Crystal record: WV5N6 (C2/m)

WV5N6 was built from WMo5N6 (C2/m; itself made from MoN by substitution) by replacing Mo by V.

Structure relaxed by PBE in the program VASP. Relaxed separately: the machine-learned potential MACE-MPA-0.

Computing times, on virtual CPUs of a shared server
Method | k-points | One run
PBE (VASP) | 10×10×4 | 3.1 min on 4 CPUs
r2SCAN (VASP) | 10×10×4 | 3.7 min on 8 CPUs
MACE-MPA-0 | n/a | under 1 s on 1 CPU
One run is the wall time to compute the 12-atom cell from scratch, at fixed geometry with those k-points, plus any analysis of its bands, orbitals and charges, which differs between methods.

The density of states is a broadened average over interpolated bands, and can be 20% or more from the value at the Fermi level itself.

{"space_group": "C2/m (No. 12)", "abc_angstrom": [11.81, 2.773, 7.222], "angles": [90, 114.32, 90], "sites": [["N", "4i", 0.0273, 0, 0.81], ["N", "4i", 0.3566, 0, 0.4744], ["N", "4i", 0.6946, 0, 0.137], ["V", "4i", 0.3328, 0, 0.1641], ["V", "2b", 0, 0.5, 0], ["V", "4i", 0.1678, 0, 0.3279], ["W", "2c", 0, 0, 0.5]]}

Property | Method and value
Formation energy (eV/atom) | PBE gives −0.947, MACE-MPA-0 gives −0.854
Volume per atom (Å³) | PBE gives 8.98, MACE-MPA-0 gives 9.11
Bulk modulus (GPa) | MACE-MPA-0 gives 282
Density of states within 0.4 eV of E_F (states/eV per atom) | PBE gives 0.45

It has no band gap in PBE, and the states at the Fermi level are mainly V d.

At 0 K, MACE-MPA-0 finds no imaginary vibration in a supercell of 24 atoms.